Relaxed structures: Mg2ZnO3

In strained Mg2ZnO3, one O atom in 12 (next to 3 Mg and 3 Zn) was replaced by N or F. All runs used one cell of 24 atoms, in which the atoms and the lattice normal to the strained plane relaxed.

N substituting for O (next to 3 Mg and 3 Zn) in Mg2ZnO3 (P-3m1), under +3% of biaxial strain in the (0001) plane ({111} on the underlying cubic axes), 1 in 12, spin-polarized, relaxed in PBEsol (Quantum ESPRESSO):
{"group": "P3m1", "cell": {"a": 6.173, "c": 7.223}, "sites": [["Mg", "1a", 0, 0, 0.1676], ["Mg", "1c", "2/3", "1/3", 0.8325], ["Mg", "3d", 0, 0.5, 0.1679], ["Mg", "3d", 0.1678, 0.3356, 0.835], ["N", "1a", 0, 0, 0.6565], ["O", "1b", "1/3", "2/3", 0.9986], ["O", "1c", "2/3", "1/3", 0.3375], ["O", "3d", 0.0008, 0.5004, 0.6704], ["O", "3d", 0.1683, 0.3367, 0.3253], ["O", "3d", 0.3347, 0.1674, 0.0009], ["Zn", "1b", "1/3", "2/3", 0.4988], ["Zn", "3d", 0.3273, 0.1637, 0.5034]]}

F substituting for O (next to 3 Mg and 3 Zn) in Mg2ZnO3 (P-3m1), under +3% of biaxial strain in the (0001) plane ({111} on the underlying cubic axes), 1 in 12, relaxed in PBEsol (Quantum ESPRESSO):
{"group": "P3m1", "cell": {"a": 6.173, "c": 7.345}, "sites": [["F", "1a", 0, 0, 0.7085], ["Mg", "1a", 0, 0, 0.167], ["Mg", "1c", "2/3", "1/3", 0.8314], ["Mg", "3d", 0.0001, 0.5, 0.1645], ["Mg", "3d", 0.1713, 0.3427, 0.8387], ["O", "1b", "1/3", "2/3", 0.0006], ["O", "1c", "2/3", "1/3", 0.3205], ["O", "3d", 0, 0.5, 0.6714], ["O", "3d", 0.1666, 0.3332, 0.3281], ["O", "3d", 0.3333, 0.1666, 0.9994], ["Zn", "1b", "1/3", "2/3", 0.4998], ["Zn", "3d", 0.3476, 0.1738, 0.4886]]}
